Relaxed structures: BaPt2Zn2

In BaPt2Zn2, one Ba atom in 5 was replaced by K, Sr or La. All runs used one cell of 25 atoms, in which the atoms and the lattice relaxed.

BaPt2Zn2 (I4/mmm), relaxed in HSE12:
{"group": "I4/mmm", "cell": {"a": 4.366, "c": 11.119}, "sites": [["Ba", "2a", 0, 0, 0], ["Pt", "4e", 0, 0, 0.3769], ["Zn", "4d", 0, 0.5, 0.25]]}

BaPt2Zn2 (I4/mmm), relaxed in HSE06:
{"group": "I4/mmm", "cell": {"a": 4.366, "c": 11.121}, "sites": [["Ba", "2a", 0, 0, 0], ["Pt", "4e", 0, 0, 0.3772], ["Zn", "4d", 0, 0.5, 0.25]]}

K substituting for Ba in BaPt2Zn2 (I4/mmm), 1 in 5, relaxed in r2SCAN:
{"group": "I4/m", "cell": {"a": 9.75, "c": 10.882}, "sites": [["Ba", "8h", 0.1023, 0.6988, 0.5], ["K", "2a", 0, 0, 0], ["Pt", "4e", 0, 0, 0.3771], ["Pt", "16i", 0.103, 0.6977, 0.124], ["Zn", "4d", 0, 0.5, 0.25], ["Zn", "16i", 0.097, 0.1975, 0.2471]]}

K substituting for Ba in BaPt2Zn2 (I4/mmm), 1 in 5, relaxed in PBEsol:
{"group": "I4/m", "cell": {"a": 9.657, "c": 10.817}, "sites": [["Ba", "8h", 0.102, 0.699, 0.5], ["K", "2a", 0, 0, 0], ["Pt", "4e", 0, 0, 0.3783], ["Pt", "16i", 0.1033, 0.6973, 0.1227], ["Zn", "4d", 0, 0.5, 0.25], ["Zn", "16i", 0.097, 0.1977, 0.247]]}

K substituting for Ba in BaPt2Zn2 (I4/mmm), 1 in 5, relaxed in r2SCAN+SOC:
{"group": "I4/m", "cell": {"a": 9.769, "c": 10.813}, "sites": [["Ba", "8h", 0.1021, 0.6989, 0.5], ["K", "2a", 0, 0, 0], ["Pt", "4e", 0, 0, 0.3774], ["Pt", "16i", 0.103, 0.6977, 0.1237], ["Zn", "4d", 0, 0.5, 0.25], ["Zn", "16i", 0.097, 0.1975, 0.247]]}

K substituting for Ba in BaPt2Zn2 (I4/mmm), 1 in 5, relaxed in HSE06:
{"group": "I4/m", "cell": {"a": 9.775, "c": 11.004}, "sites": [["Ba", "8h", 0.1021, 0.6991, 0.5], ["K", "2a", 0, 0, 0], ["Pt", "4e", 0, 0, 0.378], ["Pt", "16i", 0.1032, 0.697, 0.1231], ["Zn", "4d", 0, 0.5, 0.25], ["Zn", "16i", 0.0971, 0.1977, 0.2471]]}

Sr substituting for Ba in BaPt2Zn2 (I4/mmm), 1 in 5, relaxed in r2SCAN:
{"group": "I4/m", "cell": {"a": 9.687, "c": 11.01}, "sites": [["Ba", "8h", 0.1008, 0.6995, 0.5], ["Pt", "4e", 0, 0, 0.3772], ["Pt", "16i", 0.0998, 0.7019, 0.1229], ["Sr", "2a", 0, 0, 0], ["Zn", "4d", 0, 0.5, 0.25], ["Zn", "16i", 0.0994, 0.1996, 0.2494]]}

Sr substituting for Ba in BaPt2Zn2 (I4/mmm), 1 in 5, relaxed in PBEsol:
{"group": "I4/m", "cell": {"a": 9.58, "c": 10.968}, "sites": [["Ba", "8h", 0.1006, 0.6994, 0.5], ["Pt", "4e", 0, 0, 0.3787], ["Pt", "16i", 0.0999, 0.7017, 0.1214], ["Sr", "2a", 0, 0, 0], ["Zn", "4d", 0, 0.5, 0.25], ["Zn", "16i", 0.0995, 0.1997, 0.2496]]}

Sr substituting for Ba in BaPt2Zn2 (I4/mmm), 1 in 5, relaxed in r2SCAN+SOC:
{"group": "I4/m", "cell": {"a": 9.7, "c": 10.947}, "sites": [["Ba", "8h", 0.1006, 0.6995, 0.5], ["Pt", "4e", 0, 0, 0.3775], ["Pt", "16i", 0.0998, 0.7019, 0.1225], ["Sr", "2a", 0, 0, 0], ["Zn", "4d", 0, 0.5, 0.25], ["Zn", "16i", 0.0994, 0.1996, 0.2493]]}

Sr substituting for Ba in BaPt2Zn2 (I4/mmm), 1 in 5, relaxed in HSE06:
{"group": "I4/m", "cell": {"a": 9.699, "c": 11.144}, "sites": [["Ba", "8h", 0.1009, 0.6994, 0.5], ["Pt", "4e", 0, 0, 0.3783], ["Pt", "16i", 0.0998, 0.7018, 0.1218], ["Sr", "2a", 0, 0, 0], ["Zn", "4d", 0, 0.5, 0.25], ["Zn", "16i", 0.0994, 0.1997, 0.2495]]}

La substituting for Ba in BaPt2Zn2 (I4/mmm), 1 in 5, relaxed in r2SCAN:
{"group": "I4/m", "cell": {"a": 9.598, "c": 11.173}, "sites": [["Ba", "8h", 0.0986, 0.6993, 0.5], ["La", "2a", 0, 0, 0], ["Pt", "4e", 0, 0, 0.3781], ["Pt", "16i", 0.0967, 0.7072, 0.1218], ["Zn", "4d", 0, 0.5, 0.25], ["Zn", "16i", 0.1012, 0.2012, 0.2519]]}

La substituting for Ba in BaPt2Zn2 (I4/mmm), 1 in 5, relaxed in PBEsol:
{"group": "I4/m", "cell": {"a": 9.474, "c": 11.152}, "sites": [["Ba", "8h", 0.0985, 0.6991, 0.5], ["La", "2a", 0, 0, 0], ["Pt", "4e", 0, 0, 0.3799], ["Pt", "16i", 0.0966, 0.7073, 0.12], ["Zn", "4d", 0, 0.5, 0.25], ["Zn", "16i", 0.1013, 0.2014, 0.2524]]}

La substituting for Ba in BaPt2Zn2 (I4/mmm), 1 in 5, relaxed in r2SCAN+SOC:
{"group": "I4/m", "cell": {"a": 9.607, "c": 11.114}, "sites": [["Ba", "8h", 0.0987, 0.6993, 0.5], ["La", "2a", 0, 0, 0], ["Pt", "4e", 0, 0, 0.3786], ["Pt", "16i", 0.0968, 0.707, 0.1213], ["Zn", "4d", 0, 0.5, 0.25], ["Zn", "16i", 0.1011, 0.2012, 0.2518]]}

La substituting for Ba in BaPt2Zn2 (I4/mmm), 1 in 5, relaxed in HSE12:
{"group": "I4/m", "cell": {"a": 9.61, "c": 11.293}, "sites": [["Ba", "8h", 0.0989, 0.6991, 0.5], ["La", "2a", 0, 0, 0], ["Pt", "4e", 0, 0, 0.3792], ["Pt", "16i", 0.0967, 0.7076, 0.1209], ["Zn", "4d", 0, 0.5, 0.25], ["Zn", "16i", 0.1011, 0.2012, 0.2519]]}

La substituting for Ba in BaPt2Zn2 (I4/mmm), 1 in 5, relaxed in HSE06:
{"group": "I4/m", "cell": {"a": 9.606, "c": 11.303}, "sites": [["Ba", "8h", 0.0988, 0.6991, 0.5], ["La", "2a", 0, 0, 0], ["Pt", "4e", 0, 0, 0.3795], ["Pt", "16i", 0.0967, 0.7077, 0.1206], ["Zn", "4d", 0, 0.5, 0.25], ["Zn", "16i", 0.1011, 0.2012, 0.252]]}
